W2Co3CuNi2 (C2)

This crystal was modelled from W2Co3Ni3 (R32) by replacing 33.3% of the Ni by Cu in an ordered pattern.

The geometry is from r2SCAN (VASP, 500 eV cutoff) under symmetry constraints. Single-point runs followed with LDA (GPAW). Values from PBEsol (VASP) and the machine-learned potential SevenNet-0 follow a separate relaxation.

Computing times, on virtual CPUs of a shared AMD EPYC server
Method | k-points | One run
r2SCAN (VASP) | 8×8×8 | not given
r2SCAN (GPAW) | 8×8×8 | 11 min on 8 CPUs
PBEsol (VASP) | 8×8×8 | not given
LDA (GPAW) | 8×8×8 | 4.1 min on 8 CPUs
LAK (VASP) | 8×8×8 | not given
TASK (VASP) | 8×8×8 | not given
SevenNet-0 | n/a | under 1 s on 1 CPU
One run is the wall time to compute the 8-atom cell from scratch, at fixed geometry with those k-points, plus any analysis of its bands, orbitals and charges, which differs between methods.

The properties listed below are for a state with no moment on Co or Ni. The density of states is a broadened average over interpolated bands, and can be 20% or more from the value at the Fermi level itself.

The crystal is monoclinic (C2). Its primitive cell in extended XYZ format, in Å:
8
Lattice="3.374 -1.9211 2.4196 0.0233 3.8826 2.4196 -3.3596 -1.9396 2.3837" pbc="T T T"
Co 1.032 2.136 2.42
Co -2.323 -0.204 2.378
Co 1.376 1.932 4.845
Cu -0.822 1.466 3.611
Ni -0.779 -1.392 3.611
Ni 1.633 0.001 3.612
W 0.047 0.026 1.538
W -0.009 -0.006 5.685

At 0 K, SevenNet-0 finds no imaginary vibration in a supercell of 64 atoms. In r2SCAN it is unstable against its elements.

Formation energy (eV/atom): r2SCAN gives 0.156, PBEsol gives 0.008, SevenNet-0 gives 0.009
Volume per atom (Å³): r2SCAN gives 11.78, PBEsol gives 11.66, SevenNet-0 gives 12.17
Bulk modulus (GPa): SevenNet-0 gives 260
Density of states within 0.4 eV of E_F (states/eV per atom): r2SCAN gives 0.63, PBEsol gives 0.71, LDA gives 0.71

It has no band gap in r2SCAN, and the states at the Fermi level are mainly Co d and Ni d.